Relaxed structures: BaYZn2Ge2

The outermost plane of Zn on both faces of a (11-20) film of BaYZn2Ge2 was replaced by Li, Cd or Hg. The film has 24 atoms in its cell. They relaxed, at the in-plane lattice that an earlier step gave it.

A (11-20) film of BaYZn2Ge2, about 8 Å thick (on the ordered crystal's own axes), relaxed in PBEsol:
24
Lattice="8.8308 0 0 0 7.3339 0 0 0 19.351" pbc="T T F"
Ba 0 3.667 6.332
Ge 2.836 1.351 6.365
Ge 5.995 5.983 6.365
Zn 5.571 1.021 6.468
Zn 3.259 6.313 6.468
Y 4.415 3.667 6.84
Ba 0 0 8.295
Ge 6.524 2.428 8.522
Ge 2.306 4.906 8.522
Zn 2.389 2.368 8.615
Zn 6.441 4.966 8.615
Y 4.415 0 8.959
Y 4.415 3.667 10.392
Zn 6.441 1.299 10.736
Zn 2.389 6.035 10.736
Ge 2.306 1.239 10.829
Ge 6.524 6.095 10.829
Ba 0 3.667 11.056
Y 4.415 0 12.511
Zn 3.259 2.646 12.883
Zn 5.571 4.688 12.883
Ba 0 0 13.019
Ge 5.995 2.316 12.986
Ge 2.836 5.018 12.986

A (11-20) film of BaYZn2Ge2, about 8 Å thick (on the ordered crystal's own axes), relaxed in r2SCAN:
24
Lattice="8.8308 0 0 0 7.3339 0 0 0 19.351" pbc="T T F"
Ba 0 3.667 6.214
Ge 2.823 1.345 6.349
Ge 6.008 5.989 6.349
Zn 5.597 1.029 6.398
Zn 3.234 6.304 6.398
Y 4.415 3.667 6.771
Ba 0 0 8.268
Ge 6.503 2.424 8.522
Ge 2.328 4.91 8.522
Zn 2.386 2.378 8.602
Zn 6.445 4.956 8.602
Y 4.415 0 8.923
Y 4.415 3.667 10.428
Zn 6.445 1.289 10.749
Zn 2.386 6.045 10.749
Ge 2.328 1.243 10.829
Ge 6.503 6.091 10.829
Ba 0 3.667 11.083
Y 4.415 0 12.58
Ge 6.008 2.322 13.002
Zn 3.234 2.637 12.953
Zn 5.597 4.696 12.953
Ge 2.823 5.012 13.002
Ba 0 0 13.137

A (11-20) film of BaYZn2Ge2, about 8 Å thick (on the ordered crystal's own axes), with Li for the outermost Zn, relaxed in PBEsol:
24
Lattice="8.8308 0 0 0 7.3339 0 0 0 19.6864" pbc="T T F"
Li 5.591 0.95 6.177
Li 3.24 6.384 6.177
Ba 0 3.667 6.527
Ge 2.693 1.446 6.662
Ge 6.138 5.887 6.662
Y 4.415 3.667 7.1
Ba 0 0 8.446
Ge 6.449 2.371 8.645
Ge 2.382 4.963 8.645
Y 4.415 0 8.787
Zn 2.405 2.463 8.897
Zn 6.426 4.871 8.897
Zn 6.426 1.204 10.789
Zn 2.405 6.13 10.789
Y 4.415 3.667 10.9
Ge 2.382 1.296 11.041
Ge 6.449 6.038 11.041
Ba 0 3.667 11.24
Y 4.415 0 12.586
Ge 6.138 2.22 13.024
Ge 2.693 5.113 13.024
Ba 0 0 13.159
Li 3.24 2.717 13.509
Li 5.591 4.617 13.509

A (11-20) film of BaYZn2Ge2, about 8 Å thick (on the ordered crystal's own axes), with Li for the outermost Zn, relaxed in r2SCAN:
24
Lattice="8.8308 0 0 0 7.3339 0 0 0 19.6864" pbc="T T F"
Li 5.565 0.928 6.097
Li 3.266 6.406 6.097
Ba 0 3.667 6.431
Ge 2.684 1.454 6.598
Ge 6.146 5.88 6.598
Y 4.415 3.667 7.077
Ba 0 0 8.406
Y 4.415 0 8.743
Ge 6.446 2.388 8.668
Ge 2.385 4.946 8.668
Zn 2.401 2.452 8.869
Zn 6.429 4.882 8.869
Zn 6.429 1.215 10.817
Zn 2.401 6.119 10.817
Y 4.415 3.667 10.943
Ge 2.385 1.279 11.018
Ge 6.446 6.055 11.018
Ba 0 3.667 11.281
Y 4.415 0 12.609
Ge 6.146 2.213 13.088
Ge 2.684 5.121 13.088
Ba 0 0 13.255
Li 3.266 2.739 13.589
Li 5.565 4.595 13.589

A (11-20) film of BaYZn2Ge2, about 8 Å thick (on the ordered crystal's own axes), with Cd for the outermost Zn, relaxed in PBEsol:
24
Lattice="8.8308 0 0 0 7.3339 0 0 0 19.6864" pbc="T T F"
Cd 5.738 1.047 6.297
Cd 3.092 6.287 6.297
Ba 0 3.667 6.404
Ge 2.688 1.499 6.499
Ge 6.142 5.835 6.499
Y 4.415 3.667 7.028
Ba 0 0 8.458
Ge 6.497 2.461 8.736
Ge 2.334 4.873 8.736
Zn 2.381 2.376 8.805
Zn 6.45 4.957 8.805
Y 4.415 0 8.986
Y 4.415 3.667 10.701
Zn 6.45 1.29 10.881
Zn 2.381 6.043 10.881
Ge 2.334 1.206 10.95
Ge 6.497 6.128 10.95
Ba 0 3.667 11.228
Y 4.415 0 12.659
Ge 6.142 2.168 13.188
Ge 2.688 5.166 13.188
Ba 0 0 13.282
Cd 3.092 2.62 13.389
Cd 5.738 4.714 13.389

A (11-20) film of BaYZn2Ge2, about 8 Å thick (on the ordered crystal's own axes), with Cd for the outermost Zn, relaxed in r2SCAN:
24
Lattice="8.8308 0 0 0 7.3339 0 0 0 19.6864" pbc="T T F"
Cd 5.871 1.112 6.06
Cd 2.96 6.222 6.06
Ba 0 3.667 6.17
Ge 2.674 1.456 6.546
Ge 6.156 5.878 6.546
Y 4.415 3.667 6.883
Ba 0 0 8.414
Ge 6.407 2.448 8.75
Ge 2.423 4.886 8.75
Y 4.415 0 8.806
Zn 2.399 2.427 8.807
Zn 6.432 4.907 8.807
Ge 2.423 1.219 10.936
Zn 6.432 1.24 10.879
Y 4.415 3.667 10.881
Zn 2.399 6.094 10.879
Ge 6.407 6.115 10.936
Ba 0 3.667 11.272
Y 4.415 0 12.803
Ge 6.156 2.211 13.14
Ge 2.674 5.123 13.14
Ba 0 0 13.517
Cd 2.96 2.555 13.626
Cd 5.871 4.779 13.626

A (11-20) film of BaYZn2Ge2, about 8 Å thick (on the ordered crystal's own axes), with Hg for the outermost Zn, relaxed in PBEsol:
24
Lattice="8.8308 0 0 0 7.3339 0 0 0 19.6864" pbc="T T F"
Hg 5.941 1.166 6.16
Hg 2.89 6.168 6.16
Ba 0 3.667 6.312
Ge 2.668 1.45 6.56
Ge 6.163 5.884 6.56
Y 4.415 3.667 6.867
Ba 0 0 8.45
Y 4.415 0 8.798
Zn 2.431 2.4 8.812
Ge 6.415 2.487 8.776
Ge 2.416 4.847 8.776
Zn 6.4 4.934 8.812
Ge 2.416 1.18 10.911
Zn 6.4 1.267 10.874
Y 4.415 3.667 10.888
Zn 2.431 6.067 10.874
Ge 6.415 6.154 10.911
Ba 0 3.667 11.237
Y 4.415 0 12.819
Ge 6.163 2.217 13.126
Ge 2.668 5.117 13.126
Ba 0 0 13.374
Hg 2.89 2.501 13.526
Hg 5.941 4.833 13.526

A (11-20) film of BaYZn2Ge2, about 8 Å thick (on the ordered crystal's own axes), with Hg for the outermost Zn, relaxed in r2SCAN:
24
Lattice="8.8308 0 0 0 7.3339 0 0 0 19.6864" pbc="T T F"
Hg 6.031 1.199 5.946
Hg 2.8 6.135 5.946
Ba 0 3.667 6.17
Ge 2.614 1.44 6.582
Ge 6.217 5.894 6.582
Y 4.415 3.667 6.74
Ba 0 0 8.452
Y 4.415 0 8.706
Zn 2.454 2.44 8.803
Ge 6.366 2.458 8.781
Ge 2.465 4.876 8.781
Zn 6.377 4.894 8.803
Ge 2.465 1.209 10.906
Zn 6.377 1.227 10.883
Zn 2.454 6.107 10.883
Ge 6.366 6.125 10.906
Y 4.415 3.667 10.981
Ba 0 3.667 11.234
Y 4.415 0 12.946
Ge 6.217 2.227 13.105
Ge 2.614 5.107 13.105
Ba 0 0 13.517
Hg 2.8 2.468 13.741
Hg 6.031 4.866 13.741
